Relaxed structures: BaSrTe2

Hydrostatic pressure was applied to BaSrTe2. The atoms and the lattice relaxed at each pressure.

BaSrTe2 (P4/mmm), at 1 GPa, relaxed in r2SCAN (VASP):
{"group": "P4/mmm", "cell": {"a": 4.834, "c": 6.835}, "sites": [["Ba", "1a", 0, 0, 0], ["Sr", "1d", 0.5, 0.5, 0.5], ["Te", "1b", 0, 0, 0.5], ["Te", "1c", 0.5, 0.5, 0]]}

BaSrTe2 (P4/mmm), at 1 GPa, relaxed in PBEsol (VASP):
{"group": "P4/mmm", "cell": {"a": 4.759, "c": 6.73}, "sites": [["Ba", "1a", 0, 0, 0], ["Sr", "1d", 0.5, 0.5, 0.5], ["Te", "1b", 0, 0, 0.5], ["Te", "1c", 0.5, 0.5, 0]]}

BaSrTe2 (P4/mmm), at 2 GPa, relaxed in r2SCAN (VASP):
{"group": "P4/mmm", "cell": {"a": 4.792, "c": 6.776}, "sites": [["Ba", "1a", 0, 0, 0], ["Sr", "1d", 0.5, 0.5, 0.5], ["Te", "1b", 0, 0, 0.5], ["Te", "1c", 0.5, 0.5, 0]]}

BaSrTe2 (P4/mmm), at 2 GPa, relaxed in PBEsol (VASP):
{"group": "P4/mmm", "cell": {"a": 4.72, "c": 6.674}, "sites": [["Ba", "1a", 0, 0, 0], ["Sr", "1d", 0.5, 0.5, 0.5], ["Te", "1b", 0, 0, 0.5], ["Te", "1c", 0.5, 0.5, 0]]}

BaSrTe2 (P4/mmm), at 3 GPa, relaxed in r2SCAN (VASP):
{"group": "P4/mmm", "cell": {"a": 4.755, "c": 6.724}, "sites": [["Ba", "1a", 0, 0, 0], ["Sr", "1d", 0.5, 0.5, 0.5], ["Te", "1b", 0, 0, 0.5], ["Te", "1c", 0.5, 0.5, 0]]}

BaSrTe2 (P4/mmm), at 3 GPa, relaxed in PBEsol (VASP):
{"group": "P4/mmm", "cell": {"a": 4.685, "c": 6.624}, "sites": [["Ba", "1a", 0, 0, 0], ["Sr", "1d", 0.5, 0.5, 0.5], ["Te", "1b", 0, 0, 0.5], ["Te", "1c", 0.5, 0.5, 0]]}
